Orthorhombic NbCr2Rh3 from first principles

The starting structure is that of NbRh (Pmma), with the Nb on one of its sites replaced by Cr.

Method
VASP relaxed the atoms and the lattice in PBE, with PBE PAW potentials (Cr_pv, Nb_pv, Rh_pv), a 520 eV cutoff, Gaussian smearing of 0.1 eV and 6×5×2 k-points along the computed cell's own vectors. The spins are collinear and spin–orbit coupling is left out, so no moment has an orbital part. An atom's moment is the part within a sphere round it, so the atoms' moments needn't add up to the cell's. In a test, such moments on V to Ni lay typically 0.2 to 0.4 μB from measured ordered moments. In a test, a search of spin orders like the one below ended with antiparallel spins for three in four known antiferromagnets, and with parallel ones for seven in eight ferromagnets.

Computing times, on virtual CPUs of a shared Intel Xeon server
Method | k-points | Work | Runs | Total CPU time
PBE (VASP) | 6×5×2 | 1 cell of 24 atoms, relaxed | 12 | 16 h
A total includes any relaxation, mostly from another method's geometry, and further runs for band edges, spin states, other properties or references, whose cells and meshes can differ.

The PBE formation energy is against the pure elements, each relaxed by the same method, and has no fitted corrections. In a test on known compounds, such values lay typically 0.05 eV per atom from measured enthalpies, and over 0.18 in one case of ten. It doesn't show whether the crystal is stable against other compounds.

Structure
The crystal is orthorhombic (Pmma). Its 24-atom cell in POSCAR format:
NbCr2Rh3
1.0
0 0 -4.7036
0 -5.518 0
-13.2724 0 0
Cr Nb Rh
8 4 12
Direct
0.6532 0 0.4178
0.3468 0 0.5822
0.6532 0 0.0822
0.3468 0 0.9178
0.6532 0.5 0.4178
0.3468 0.5 0.5822
0.6532 0.5 0.0822
0.3468 0.5 0.9178
0.9777 0 0.75
0.0223 0 0.25
0.9777 0.5 0.75
0.0223 0.5 0.25
0.4715 0.75 0.75
0.5285 0.75 0.25
0.1714 0.75 0.4207
0.8286 0.75 0.5793
0.1714 0.75 0.0793
0.8286 0.75 0.9207
0.4715 0.25 0.75
0.5285 0.25 0.25
0.1714 0.25 0.4207
0.8286 0.25 0.5793
0.1714 0.25 0.0793
0.8286 0.25 0.9207

Spin moments in μB, in the same order of atoms:
PBE: 2.17 −2.17 −2.17 2.17 −2.17 2.17 2.17 −2.17 0.00 0.00 0.00 0.00 0.00 0.00 0.00 0.00 0.00 0.00 0.00 0.00 0.00 0.00 0.00 0.00

Results
Net spin moment of the 24-atom cell: PBE gives 0.00 μB
Formation energy: PBE gives −0.158 eV/atom
Volume: PBE gives 14.35 Å³ per atom

In PBE the state given has antiparallel spins that cancel, and no gap or one of under 0.1 eV. Its spins started with sizes of 3 μB on Cr. The cell was doubled to hold this order. The crystal was first relaxed from a start with parallel spins, and two other patterns of signs were then tried at that geometry. The lower lay 26 meV per atom of Cr below the first state, so it was relaxed in its turn and is the one given. The first had no atom with a moment of 0.1 μB or more, with a net moment of 0.01 μB for this cell. An order that wasn't tried may lie lower. The relaxation kept the symmetry of the atoms and their starting spins. Any distortions of under 0.02 Å were then averaged out.